Relaxed structures from a DFT study of In2O3 (Ia-3) with Sc on 3.12% of the In sites (9.5×10²⁰ cm⁻³); periodic array of neutral dopants, site beside 6 O, at the undoped r2SCAN lattice

They can include metastable forms, forms that only their symmetry keeps from distorting, and reference structures, such as a clean host or a free molecule. Many lattices were held, and may come from another functional.

A doped cell (31 In, 48 O and 1 Sc atoms), relaxed in r2SCAN on the undoped crystal's lattice:
80
Lattice="10.1568 0 0 0 10.1568 0 0 0 10.1568" pbc="T T T"
Sc 0 0 0
In 5.078 0 0
In 7.627 2.185 0.006
In 2.537 2.878 0
In 0 5.078 0
In 5.078 5.078 0
In 7.62 7.279 0
O 8.752 8.832 0.929
O 3.665 1.344 0.97
O 6.506 3.734 0.969
O 1.422 6.434 0.967
O 9.227 1.405 1.325
O 0.97 3.665 1.344
O 6.048 6.504 1.34
O 4.102 8.734 1.34
O 6.434 0.967 1.422
O 3.736 4.11 1.423
O 8.817 6.055 1.422
O 1.325 9.227 1.405
In 5.082 2.54 2.196
In 0.006 7.627 2.185
In 2.878 0 2.537
In 2.196 5.082 2.54
In 7.276 5.08 2.538
In 7.972 10.151 2.53
In 0 2.537 2.878
In 5.077 7.619 2.881
O 1.344 0.97 3.665
O 4.11 1.423 3.736
O 6.049 3.655 3.737
O 8.816 4.109 3.653
O 3.737 6.049 3.655
O 0.969 6.506 3.734
O 9.19 8.734 3.723
O 6.422 9.187 3.651
O 8.734 1.34 4.102
O 1.423 3.736 4.11
O 6.502 6.419 4.108
O 3.653 8.816 4.109
In 0 0 5.078
In 5.078 0 5.078
In 2.54 2.196 5.082
In 7.619 2.881 5.077
In 0 5.078 5.078
In 5.078 5.078 5.078
In 2.538 7.276 5.08
In 7.617 7.961 5.075
O 6.504 1.34 6.048
O 3.655 3.737 6.049
O 8.734 6.421 6.047
O 1.422 8.817 6.055
O 0.967 1.422 6.434
O 9.187 3.651 6.422
O 4.108 6.502 6.419
O 6.047 8.734 6.421
O 3.734 0.969 6.506
O 6.419 4.108 6.502
O 1.34 6.048 6.504
O 8.813 9.187 6.492
In 5.08 2.538 7.276
In 0 7.62 7.279
In 2.185 0.006 7.627
In 7.279 0 7.62
In 2.881 5.077 7.619
In 7.961 5.075 7.617
In 10.151 2.53 7.972
In 5.075 7.617 7.961
O 1.34 4.102 8.734
O 6.421 6.047 8.734
O 3.723 9.19 8.734
O 8.832 0.929 8.752
O 6.055 1.422 8.817
O 4.109 3.653 8.816
O 9.187 6.492 8.813
O 0.929 8.752 8.832
O 1.405 1.325 9.227
O 8.734 3.723 9.19
O 3.651 6.422 9.187
O 6.492 8.813 9.187
In 2.53 7.972 10.151

A doped cell (31 In, 48 O and 1 Sc atoms), relaxed in r2SCAN on the undoped crystal's lattice:
80
Lattice="10.1568 0 0 0 10.1568 0 0 0 10.1568" pbc="T T T"
In 0.002 0.005 0.002
In 5.082 0.001 0.001
In 2.54 2.885 0.002
In 2.542 7.963 0.001
O 3.657 1.344 0.97
O 6.505 3.738 0.975
O 1.423 6.422 0.969
O 8.736 8.817 0.97
O 9.187 1.432 1.34
O 0.965 3.659 1.34
O 6.051 6.502 1.337
O 4.113 8.735 1.343
O 6.423 0.972 1.422
O 3.739 4.112 1.423
O 8.817 6.046 1.422
O 1.344 9.191 1.425
In 5.081 2.542 2.199
In 0.002 7.619 2.196
In 2.886 0.002 2.541
In 7.961 0.002 2.54
In 2.196 5.081 2.541
In 7.276 5.081 2.541
In 0.001 2.542 2.885
In 5.081 7.618 2.883
O 1.344 0.971 3.656
O 4.113 1.426 3.738
O 6.051 3.658 3.746
O 8.817 4.115 3.66
O 3.74 6.048 3.659
O 0.966 6.502 3.741
O 9.188 8.73 3.741
O 6.423 9.189 3.66
O 8.736 1.344 4.111
O 1.424 3.739 4.112
O 6.505 6.422 4.108
O 3.657 8.817 4.111
In 0.002 0 5.079
In 5.082 0.003 5.081
In 2.542 2.198 5.08
In 7.624 2.892 5.088
In 5.087 5.081 5.089
In 10.153 5.08 5.087
In 2.541 7.276 5.08
In 7.622 7.954 5.087
O 3.66 3.74 6.05
O 6.505 1.353 6.051
O 8.701 6.394 6.089
O 1.423 8.815 6.051
O 0.97 1.425 6.42
O 9.176 3.67 6.433
O 4.11 6.503 6.424
O 6.05 8.737 6.423
O 3.741 0.974 6.504
O 6.443 4.139 6.53
O 1.338 6.051 6.504
O 8.817 9.184 6.505
In 5.087 2.551 7.274
In 10.154 7.617 7.284
In 2.199 0.002 7.619
In 7.276 0.002 7.619
In 2.882 5.081 7.62
Sc 7.965 5.081 7.62
In 10.154 2.545 7.954
In 5.088 7.611 7.965
O 8.817 0.98 8.733
O 1.337 4.111 8.734
O 6.443 6.022 8.71
O 3.741 9.187 8.735
O 6.049 1.424 8.815
O 4.109 3.658 8.815
O 9.176 6.492 8.805
O 0.971 8.737 8.818
O 8.697 3.769 9.148
O 1.422 1.347 9.187
O 3.66 6.421 9.189
O 6.505 8.808 9.188
In 7.62 2.207 10.151
In 5.087 5.08 10.151
In 10.151 5.081 10.152
In 7.624 7.269 10.152
